Relaxed structures: Ca3P2O8

The amount of Si in Ca3P2O8 was varied, by putting it in place of one P atom in cells of 52 and 26 atoms. In each cell the atoms and the lattice relaxed.

Si substituting for P in Ca3P2O8 (R-3m), 12.5% Si, spin-polarized, relaxed in PBEsol (VASP):
{"group": "R3m", "cell": {"a": 10.51, "c": 18.576}, "sites": [["Ca", "3a", 0, 0, 0.2974], ["Ca", "3a", 0, 0, 0.4999], ["Ca", "3a", 0, 0, 0.7008], ["Ca", "9b", 0.0057, 0.5028, 0.5008], ["Ca", "9b", 0.1672, 0.3344, 0.0355], ["Ca", "9b", 0.1698, 0.3395, 0.6304], ["O", "3a", 0, 0, 0.1787], ["O", "3a", 0, 0, 0.82], ["O", "9b", 0.0847, 0.1693, 0.9368], ["O", "9b", 0.0862, 0.1724, 0.4003], ["O", "9b", 0.1611, 0.0805, 0.0687], ["O", "9b", 0.1676, 0.3351, 0.1555], ["O", "9b", 0.1682, 0.3365, 0.5101], ["O", "9b", 0.1721, 0.0861, 0.5993], ["O", "18c", 0.0062, 0.2525, 0.2659], ["O", "18c", 0.0856, 0.4133, 0.3992], ["P", "3a", 0, 0, 0.0963], ["P", "9b", 0.1669, 0.3338, 0.2379], ["P", "9b", 0.167, 0.334, 0.4275], ["Si", "3a", 0, 0, 0.9077]]}

Si substituting for P in Ca3P2O8 (R-3m), 25% Si, spin-polarized, relaxed in PBEsol (VASP):
26
Lattice="2.6358 4.5653 0 -2.6358 4.5653 0 0 3.0436 12.4032" pbc="T T T"
Ca 2.62 4.569 0.049
O -0.016 6.091 0.192
Si -0.016 3.047 1.38
O -0.311 1.532 1.911
O 1.444 3.55 1.911
O -1.181 4.061 1.911
Ca -0.016 6.091 2.462
Ca -0.016 9.135 3.744
O 0.17 4.505 4.378
O -1.483 6.723 4.378
O 1.265 7.045 4.378
P -0.016 3.047 4.89
O -0.016 9.134 6.018
Ca -0.016 6.091 6.206
O -0.016 3.047 6.423
P -0.016 9.134 7.547
O 1.276 5.162 8.069
O -1.467 5.436 8.069
O 0.142 7.675 8.069
Ca -0.016 3.047 8.643
Ca -0.016 6.091 9.959
O -1.2 8.262 10.55
O 1.331 8.545 10.55
O -0.179 10.596 10.55
P -0.016 9.135 11.063
O -0.016 6.091 12.158
